Relaxed structures: Nb4Al3

In Nb4Al3, one Al atom in 12 was replaced by Zn or Sn. All runs used one cell of 28 atoms, in which the atoms and the lattice relaxed.

Nb4Al3 (Cmmm), relaxed in r2SCAN:
{"group": "Cmmm", "cell": {"a": 5.188, "b": 8.98, "c": 5.033}, "sites": [["Al", "2c", 0, 0.5, 0.5], ["Al", "4f", 0.25, 0.25, 0.5], ["Nb", "4i", 0, 0.3333, 0], ["Nb", "4k", 0, 0, 0.2366]]}

Nb4Al3 (Cmmm), relaxed in PBEsol:
{"group": "Cmmm", "cell": {"a": 5.153, "b": 8.923, "c": 5.011}, "sites": [["Al", "2c", 0, 0.5, 0.5], ["Al", "4f", 0.25, 0.25, 0.5], ["Nb", "4i", 0, 0.3333, 0], ["Nb", "4k", 0, 0, 0.2364]]}

Nb4Al3 (Cmmm), relaxed in r2SCAN+SOC:
{"group": "Cmmm", "cell": {"a": 5.188, "b": 8.98, "c": 5.033}, "sites": [["Al", "2c", 0, 0.5, 0.5], ["Al", "4f", 0.25, 0.25, 0.5], ["Nb", "4i", 0, 0.3333, 0], ["Nb", "4k", 0, 0, 0.2367]]}

Nb4Al3 (Cmmm), relaxed in HSE06:
{"group": "Cmmm", "cell": {"a": 5.177, "b": 8.958, "c": 5.008}, "sites": [["Al", "2c", 0, 0.5, 0.5], ["Al", "4f", 0.25, 0.25, 0.5], ["Nb", "4i", 0, 0.3335, 0], ["Nb", "4k", 0, 0, 0.2365]]}

Zn substituting for Al in Nb4Al3 (Cmmm), 1 in 12, relaxed in r2SCAN:
{"group": "Fmmm", "cell": {"a": 10.074, "b": 10.364, "c": 17.903}, "sites": [["Al", "4a", 0, 0, 0], ["Al", "8c", 0, 0.25, 0.25], ["Al", "16m", 0, 0.1243, 0.3767], ["Al", "16m", 0, 0.125, 0.1251], ["Nb", "16j", 0.25, 0.25, 0.1665], ["Nb", "16n", 0.1315, 0, 0.2503], ["Nb", "16n", 0.2494, 0, 0.0834], ["Nb", "16o", 0.1322, 0.2485, 0], ["Zn", "4b", 0, 0, 0.5]]}

Zn substituting for Al in Nb4Al3 (Cmmm), 1 in 12, relaxed in PBEsol:
{"group": "Fmmm", "cell": {"a": 10.028, "b": 10.295, "c": 17.785}, "sites": [["Al", "4a", 0, 0, 0], ["Al", "8c", 0, 0.25, 0.25], ["Al", "16m", 0, 0.1243, 0.3768], ["Al", "16m", 0, 0.125, 0.1251], ["Nb", "16j", 0.25, 0.25, 0.1665], ["Nb", "16n", 0.1317, 0, 0.2504], ["Nb", "16n", 0.2495, 0, 0.0833], ["Nb", "16o", 0.1324, 0.2486, 0], ["Zn", "4b", 0, 0, 0.5]]}

Zn substituting for Al in Nb4Al3 (Cmmm), 1 in 12, relaxed in r2SCAN+SOC:
{"group": "Fmmm", "cell": {"a": 10.074, "b": 10.363, "c": 17.904}, "sites": [["Al", "4a", 0, 0, 0], ["Al", "8c", 0, 0.25, 0.25], ["Al", "16m", 0, 0.1244, 0.3767], ["Al", "16m", 0, 0.125, 0.1251], ["Nb", "16j", 0.25, 0.25, 0.1665], ["Nb", "16n", 0.1315, 0, 0.2503], ["Nb", "16n", 0.2494, 0, 0.0835], ["Nb", "16o", 0.1322, 0.2484, 0], ["Zn", "4b", 0, 0, 0.5]]}

Zn substituting for Al in Nb4Al3 (Cmmm), 1 in 12, relaxed in HSE06:
{"group": "Fmmm", "cell": {"a": 10.027, "b": 10.343, "c": 17.866}, "sites": [["Al", "4a", 0, 0, 0], ["Al", "8c", 0, 0.25, 0.25], ["Al", "16m", 0, 0.1244, 0.3765], ["Al", "16m", 0, 0.125, 0.1251], ["Nb", "16j", 0.25, 0.25, 0.1667], ["Nb", "16n", 0.1316, 0, 0.2503], ["Nb", "16n", 0.2491, 0, 0.0836], ["Nb", "16o", 0.1324, 0.248, 0], ["Zn", "4b", 0, 0, 0.5]]}

Sn substituting for Al in Nb4Al3 (Cmmm), 1 in 12, relaxed in r2SCAN:
{"group": "Fmmm", "cell": {"a": 10.084, "b": 10.404, "c": 18.095}, "sites": [["Al", "4a", 0, 0, 0], ["Al", "8c", 0, 0.25, 0.25], ["Al", "16m", 0, 0.1246, 0.125], ["Al", "16m", 0, 0.127, 0.3713], ["Nb", "16j", 0.25, 0.25, 0.1669], ["Nb", "16n", 0.1313, 0, 0.2493], ["Nb", "16n", 0.2466, 0, 0.085], ["Nb", "16o", 0.1321, 0.2448, 0], ["Sn", "4b", 0, 0, 0.5]]}

Sn substituting for Al in Nb4Al3 (Cmmm), 1 in 12, relaxed in PBEsol:
{"group": "Fmmm", "cell": {"a": 10.038, "b": 10.334, "c": 17.98}, "sites": [["Al", "4a", 0, 0, 0], ["Al", "8c", 0, 0.25, 0.25], ["Al", "16m", 0, 0.1246, 0.125], ["Al", "16m", 0, 0.1269, 0.3713], ["Nb", "16j", 0.25, 0.25, 0.1668], ["Nb", "16n", 0.1315, 0, 0.2493], ["Nb", "16n", 0.2468, 0, 0.085], ["Nb", "16o", 0.1323, 0.245, 0], ["Sn", "4b", 0, 0, 0.5]]}

Sn substituting for Al in Nb4Al3 (Cmmm), 1 in 12, relaxed in r2SCAN+SOC:
{"group": "Fmmm", "cell": {"a": 10.085, "b": 10.403, "c": 18.094}, "sites": [["Al", "4a", 0, 0, 0], ["Al", "8c", 0, 0.25, 0.25], ["Al", "16m", 0, 0.1245, 0.125], ["Al", "16m", 0, 0.127, 0.3713], ["Nb", "16j", 0.25, 0.25, 0.1669], ["Nb", "16n", 0.1313, 0, 0.2493], ["Nb", "16n", 0.2466, 0, 0.085], ["Nb", "16o", 0.1321, 0.2448, 0], ["Sn", "4b", 0, 0, 0.5]]}

Sn substituting for Al in Nb4Al3 (Cmmm), 1 in 12, relaxed in HSE06:
{"group": "Fmmm", "cell": {"a": 10.032, "b": 10.375, "c": 18.057}, "sites": [["Al", "4a", 0, 0, 0], ["Al", "8c", 0, 0.25, 0.25], ["Al", "16m", 0, 0.1245, 0.125], ["Al", "16m", 0, 0.127, 0.3713], ["Nb", "16j", 0.25, 0.25, 0.167], ["Nb", "16n", 0.1313, 0, 0.2493], ["Nb", "16n", 0.2468, 0, 0.085], ["Nb", "16o", 0.1323, 0.2446, 0], ["Sn", "4b", 0, 0, 0.5]]}
